Relaxed structures: MnFe5CoNi

One point defect at a time was put into MnFe5CoNi: Ni-on-Co antisite; Ni vacancy; H interstitial. The perfect cell has 32 atoms. Its lattice was held, and the atoms relaxed.

MnFe5CoNi (Immm), spin-polarized, relaxed in r2SCAN:
{"group": "Immm", "cell": {"a": 5.695, "b": 5.727, "c": 5.741}, "sites": [["Co", "2c", 0, 0, 0.5], ["Fe", "2a", 0, 0, 0], ["Fe", "8k", 0.25, 0.25, 0.25], ["Mn", "2b", 0, 0.5, 0.5], ["Ni", "2d", 0, 0.5, 0]]}

A neutral Ni-on-Co antisite in MnFe5CoNi (Immm), 32-atom cell, spin-polarized, relaxed in r2SCAN:
{"group": "Fmmm", "cell": {"a": 11.39, "b": 11.454, "c": 11.482}, "sites": [["Co", "4b", 0, 0, 0.5], ["Co", "8f", 0.25, 0.25, 0.25], ["Fe", "8e", 0.25, 0.25, 0], ["Fe", "8i", 0, 0, 0.2492], ["Fe", "32p", 0.1246, 0.1249, 0.3752], ["Fe", "32p", 0.1259, 0.1259, 0.1258], ["Mn", "8d", 0.25, 0, 0.25], ["Mn", "8h", 0, 0.2493, 0], ["Ni", "4a", 0, 0, 0], ["Ni", "8c", 0, 0.25, 0.25], ["Ni", "8g", 0.2488, 0, 0]]}

A neutral Ni-on-Co antisite in MnFe5CoNi (Immm), 32-atom cell, spin-polarized, relaxed in PBEsol:
{"group": "Fmmm", "cell": {"a": 11.101, "b": 11.251, "c": 11.253}, "sites": [["Co", "4b", 0, 0, 0.5], ["Co", "8f", 0.25, 0.25, 0.25], ["Fe", "8e", 0.25, 0.25, 0], ["Fe", "8i", 0, 0, 0.2493], ["Fe", "32p", 0.1248, 0.1247, 0.3753], ["Fe", "32p", 0.1258, 0.1257, 0.1258], ["Mn", "8d", 0.25, 0, 0.25], ["Mn", "8h", 0, 0.2491, 0], ["Ni", "4a", 0, 0, 0], ["Ni", "8c", 0, 0.25, 0.25], ["Ni", "8g", 0.248, 0, 0]]}

A neutral Ni vacancy in MnFe5CoNi (Immm), 32-atom cell, spin-polarized, relaxed in r2SCAN:
{"group": "Fmmm", "cell": {"a": 11.39, "b": 11.454, "c": 11.482}, "sites": [["Co", "8c", 0, 0.25, 0.25], ["Co", "8g", 0.247, 0, 0], ["Fe", "8d", 0.25, 0, 0.25], ["Fe", "8h", 0, 0.2457, 0], ["Fe", "32p", 0.1186, 0.1191, 0.3811], ["Fe", "32p", 0.1268, 0.1263, 0.1265], ["Mn", "8e", 0.25, 0.25, 0], ["Mn", "8i", 0, 0, 0.2448], ["Ni", "4a", 0, 0, 0], ["Ni", "8f", 0.25, 0.25, 0.25]]}

A neutral Ni vacancy in MnFe5CoNi (Immm), 32-atom cell, spin-polarized, relaxed in PBEsol:
{"group": "Fmmm", "cell": {"a": 11.101, "b": 11.251, "c": 11.253}, "sites": [["Co", "8c", 0, 0.25, 0.25], ["Co", "8g", 0.2468, 0, 0], ["Fe", "8d", 0.25, 0, 0.25], ["Fe", "8h", 0, 0.2474, 0], ["Fe", "32p", 0.1203, 0.12, 0.3797], ["Fe", "32p", 0.1256, 0.1258, 0.1263], ["Mn", "8e", 0.25, 0.25, 0], ["Mn", "8i", 0, 0, 0.2469], ["Ni", "4a", 0, 0, 0], ["Ni", "8f", 0.25, 0.25, 0.25]]}

A neutral H interstitial in MnFe5CoNi (Immm), 32-atom cell, spin-polarized, relaxed in r2SCAN:
{"group": "Fmm2", "cell": {"a": 11.39, "b": 11.454, "c": 11.482}, "sites": [["Co", "8c", 0, 0.2498, 0.9977], ["Co", "8d", 0.2497, 0, 0.248], ["Fe", "8c", 0, 0.2496, 0.2476], ["Fe", "8d", 0.2496, 0, 0.9979], ["Fe", "16e", 0.1229, 0.1229, 0.1222], ["Fe", "16e", 0.1254, 0.1251, 0.6226], ["Fe", "16e", 0.126, 0.126, 0.8711], ["Fe", "16e", 0.1269, 0.1267, 0.3747], ["H", "4a", 0, 0, 0.1303], ["Mn", "4a", 0, 0, 0.4994], ["Mn", "4a", 0, 0, 0.9864], ["Mn", "8b", 0.25, 0.25, 0.2454], ["Ni", "4a", 0, 0, 0.2682], ["Ni", "4a", 0, 0, 0.7467], ["Ni", "8b", 0.25, 0.25, 0.4981]]}

A neutral H interstitial in MnFe5CoNi (Immm), 32-atom cell, spin-polarized, relaxed in PBEsol:
{"group": "Fmm2", "cell": {"a": 11.101, "b": 11.251, "c": 11.253}, "sites": [["Co", "8c", 0, 0.2495, 0.9973], ["Co", "8d", 0.2498, 0, 0.2479], ["Fe", "8c", 0, 0.2498, 0.248], ["Fe", "8d", 0.2492, 0, 0.9974], ["Fe", "16e", 0.1224, 0.1226, 0.1231], ["Fe", "16e", 0.1252, 0.1252, 0.623], ["Fe", "16e", 0.1265, 0.1266, 0.8711], ["Fe", "16e", 0.1275, 0.1273, 0.3746], ["H", "4a", 0, 0, 0.1266], ["Mn", "4a", 0, 0, 0.4992], ["Mn", "4a", 0, 0, 0.981], ["Mn", "8b", 0.25, 0.25, 0.2461], ["Ni", "4a", 0, 0, 0.268], ["Ni", "4a", 0, 0, 0.7459], ["Ni", "8b", 0.25, 0.25, 0.001]]}
